Relaxed structures: Sn2Ge3Se2Te3

In Sn2Ge3Se2Te3, every Ge atom was replaced by Zn, Cd, Hg or Pb. Each began in the structure of Sn2Ge3Se2Te3, and the atoms and the lattice relaxed within its symmetry.

Sn2Ge3Se2Te3 (Imm2), unstable to distortion according to a learned potential, relaxed in PBEsol:
{"group": "Imm2", "cell": {"a": 4.163, "b": 5.962, "c": 21.307}, "sites": [["Ge", "2a", 0, 0, 0.2023], ["Ge", "2a", 0, 0, 0.3885], ["Ge", "2a", 0, 0, 0.5992], ["Se", "2b", 0, 0.5, 0.1968], ["Se", "2b", 0, 0.5, 0.8087], ["Sn", "2a", 0, 0, 0.7868], ["Sn", "2a", 0, 0, 0.9985], ["Te", "2b", 0, 0.5, 0.0061], ["Te", "2b", 0, 0.5, 0.3993], ["Te", "2b", 0, 0.5, 0.6139]]}

Sn2Zn3Se2Te3 (Imm2), unstable to distortion according to a learned potential, relaxed in r2SCAN:
{"group": "Imm2", "cell": {"a": 4.101, "b": 5.899, "c": 20.611}, "sites": [["Se", "2b", 0, 0.5, 0.1902], ["Se", "2b", 0, 0.5, 0.7962], ["Sn", "2a", 0, 0, 0.0052], ["Sn", "2a", 0, 0, 0.786], ["Te", "2b", 0, 0.5, 0.001], ["Te", "2b", 0, 0.5, 0.3976], ["Te", "2b", 0, 0.5, 0.6158], ["Zn", "2a", 0, 0, 0.2109], ["Zn", "2a", 0, 0, 0.396], ["Zn", "2a", 0, 0, 0.601]]}

Sn2Cd3Se2Te3 (Imm2), relaxed in r2SCAN:
{"group": "Imm2", "cell": {"a": 4.277, "b": 6.036, "c": 21.376}, "sites": [["Cd", "2a", 0, 0, 0.2087], ["Cd", "2a", 0, 0, 0.394], ["Cd", "2a", 0, 0, 0.6025], ["Se", "2b", 0, 0.5, 0.1974], ["Se", "2b", 0, 0.5, 0.7974], ["Sn", "2a", 0, 0, 0.0016], ["Sn", "2a", 0, 0, 0.7892], ["Te", "2b", 0, 0.5, 0.0005], ["Te", "2b", 0, 0.5, 0.3985], ["Te", "2b", 0, 0.5, 0.6101]]}

Sn2Hg3Se2Te3 (Imm2), unstable to distortion according to a learned potential, relaxed in r2SCAN:
{"group": "Imm2", "cell": {"a": 4.279, "b": 6.048, "c": 21.476}, "sites": [["Hg", "2a", 0, 0, 0.2087], ["Hg", "2a", 0, 0, 0.3944], ["Hg", "2a", 0, 0, 0.5984], ["Se", "2b", 0, 0.5, 0.2029], ["Se", "2b", 0, 0.5, 0.7957], ["Sn", "2a", 0, 0, 0.0027], ["Sn", "2a", 0, 0, 0.7887], ["Te", "2b", 0, 0.5, 0], ["Te", "2b", 0, 0.5, 0.4], ["Te", "2b", 0, 0.5, 0.6084]]}

Sn2Cd3Se2Te3 (Imm2), held on the lattice of Sn2Ge3Se2Te3, relaxed in PBEsol:
{"group": "Imm2", "cell": {"a": 4.162, "b": 5.962, "c": 21.343}, "sites": [["Cd", "2a", 0, 0, 0.2095], ["Cd", "2a", 0, 0, 0.3943], ["Cd", "2a", 0, 0, 0.6021], ["Se", "2b", 0, 0.5, 0.1962], ["Se", "2b", 0, 0.5, 0.7975], ["Sn", "2a", 0, 0, 0.0025], ["Sn", "2a", 0, 0, 0.7894], ["Te", "2b", 0, 0.5, 0.0001], ["Te", "2b", 0, 0.5, 0.3981], ["Te", "2b", 0, 0.5, 0.6102]]}

Sn2Cd3Se2Te3 (Imm2), held on the lattice of Sn2Ge3Se2Te3, relaxed in r2SCAN:
{"group": "Imm2", "cell": {"a": 4.16, "b": 6.049, "c": 22.472}, "sites": [["Cd", "2a", 0, 0, 0.2074], ["Cd", "2a", 0, 0, 0.3898], ["Cd", "2a", 0, 0, 0.599], ["Se", "2b", 0, 0.5, 0.2014], ["Se", "2b", 0, 0.5, 0.7972], ["Sn", "2a", 0, 0, 0.0004], ["Sn", "2a", 0, 0, 0.788], ["Te", "2b", 0, 0.5, 0.0018], ["Te", "2b", 0, 0.5, 0.4019], ["Te", "2b", 0, 0.5, 0.613]]}
